Relaxed structures: ScVPd14

One point defect at a time was put into ScVPd14: Pd vacancy (site 2 of 5); Pd vacancy (site 3 of 5); Pd vacancy (site 4 of 5). The perfect cell has 32 atoms. Its lattice was held, and the atoms relaxed.

ScVPd14 (P4/mmm), spin-polarized, relaxed in r2SCAN:
{"group": "P4/mmm", "cell": {"a": 5.518, "c": 7.886}, "sites": [["Pd", "1b", 0, 0, 0.5], ["Pd", "1d", 0.5, 0.5, 0.5], ["Pd", "2e", 0, 0.5, 0.5], ["Pd", "2f", 0, 0.5, 0], ["Pd", "8r", 0.2527, 0.2527, 0.2454], ["Sc", "1a", 0, 0, 0], ["V", "1c", 0.5, 0.5, 0]]}

ScVPd14 (P4/mmm), spin-polarized, relaxed in PBEsol:
{"group": "P4/mmm", "cell": {"a": 5.48, "c": 7.78}, "sites": [["Pd", "1b", 0, 0, 0.5], ["Pd", "1d", 0.5, 0.5, 0.5], ["Pd", "2e", 0, 0.5, 0.5], ["Pd", "2f", 0, 0.5, 0], ["Pd", "8r", 0.2534, 0.2534, 0.2448], ["Sc", "1a", 0, 0, 0], ["V", "1c", 0.5, 0.5, 0]]}

A neutral Pd vacancy (site 2 of 5) in ScVPd14 (P4/mmm), 32-atom cell, spin-polarized, relaxed in r2SCAN:
{"group": "I4/mmm", "cell": {"a": 7.804, "c": 15.772}, "sites": [["Pd", "2a", 0, 0, 0], ["Pd", "4c", 0, 0.5, 0], ["Pd", "8f", 0.25, 0.25, 0.25], ["Pd", "8h", 0.2486, 0.2486, 0.5], ["Pd", "16n", 0, 0.2449, 0.3746], ["Pd", "16n", 0, 0.2478, 0.1269], ["Sc", "4d", 0, 0.5, 0.25], ["V", "4e", 0, 0, 0.2509]]}

A neutral Pd vacancy (site 2 of 5) in ScVPd14 (P4/mmm), 32-atom cell, spin-polarized, relaxed in PBEsol:
{"group": "I4/mmm", "cell": {"a": 7.75, "c": 15.559}, "sites": [["Pd", "2a", 0, 0, 0], ["Pd", "4c", 0, 0.5, 0], ["Pd", "8f", 0.25, 0.25, 0.25], ["Pd", "8h", 0.2487, 0.2487, 0.5], ["Pd", "16n", 0, 0.2445, 0.374], ["Pd", "16n", 0, 0.2472, 0.1272], ["Sc", "4d", 0, 0.5, 0.25], ["V", "4e", 0, 0, 0.2523]]}

A neutral Pd vacancy (site 3 of 5) in ScVPd14 (P4/mmm), 32-atom cell, spin-polarized, relaxed in r2SCAN:
{"group": "Fmmm", "cell": {"a": 11.037, "b": 11.037, "c": 15.772}, "sites": [["Pd", "4b", 0, 0, 0.5], ["Pd", "8e", 0.25, 0.25, 0], ["Pd", "8f", 0.25, 0.25, 0.25], ["Pd", "8g", 0.2474, 0, 0], ["Pd", "8h", 0, 0.2471, 0], ["Pd", "8i", 0, 0, 0.2492], ["Pd", "32p", 0.123, 0.1251, 0.1256], ["Pd", "32p", 0.1236, 0.1266, 0.3731], ["Sc", "8d", 0.25, 0, 0.25], ["V", "8c", 0, 0.25, 0.25]]}

A neutral Pd vacancy (site 3 of 5) in ScVPd14 (P4/mmm), 32-atom cell, spin-polarized, relaxed in PBEsol:
{"group": "Fmmm", "cell": {"a": 10.961, "b": 10.961, "c": 15.559}, "sites": [["Pd", "4b", 0, 0, 0.5], ["Pd", "8e", 0.25, 0.25, 0], ["Pd", "8f", 0.25, 0.25, 0.25], ["Pd", "8g", 0.2471, 0, 0], ["Pd", "8h", 0, 0.2461, 0], ["Pd", "8i", 0, 0, 0.2493], ["Pd", "32p", 0.1228, 0.1256, 0.1263], ["Pd", "32p", 0.1233, 0.1269, 0.3731], ["Sc", "8d", 0.25, 0, 0.25], ["V", "8c", 0, 0.25, 0.25]]}

A neutral Pd vacancy (site 4 of 5) in ScVPd14 (P4/mmm), 32-atom cell, spin-polarized, relaxed in r2SCAN:
{"group": "Fmmm", "cell": {"a": 11.037, "b": 11.037, "c": 15.772}, "sites": [["Pd", "4b", 0, 0, 0.5], ["Pd", "8c", 0, 0.25, 0.25], ["Pd", "8d", 0.25, 0, 0.25], ["Pd", "8e", 0.25, 0.25, 0], ["Pd", "8f", 0.25, 0.25, 0.25], ["Pd", "8i", 0, 0, 0.2497], ["Pd", "32p", 0.1209, 0.1247, 0.1203], ["Pd", "32p", 0.1246, 0.1269, 0.3776], ["Sc", "8g", 0.2406, 0, 0], ["V", "8h", 0, 0.2475, 0.5]]}

A neutral Pd vacancy (site 4 of 5) in ScVPd14 (P4/mmm), 32-atom cell, spin-polarized, relaxed in PBEsol:
{"group": "Fmmm", "cell": {"a": 10.961, "b": 10.961, "c": 15.559}, "sites": [["Pd", "4b", 0, 0, 0.5], ["Pd", "8c", 0, 0.25, 0.25], ["Pd", "8d", 0.25, 0, 0.25], ["Pd", "8e", 0.25, 0.25, 0], ["Pd", "8f", 0.25, 0.25, 0.25], ["Pd", "8i", 0, 0, 0.2497], ["Pd", "32p", 0.1205, 0.125, 0.1199], ["Pd", "32p", 0.1242, 0.1271, 0.378], ["Sc", "8g", 0.241, 0, 0], ["V", "8h", 0, 0.2475, 0.5]]}
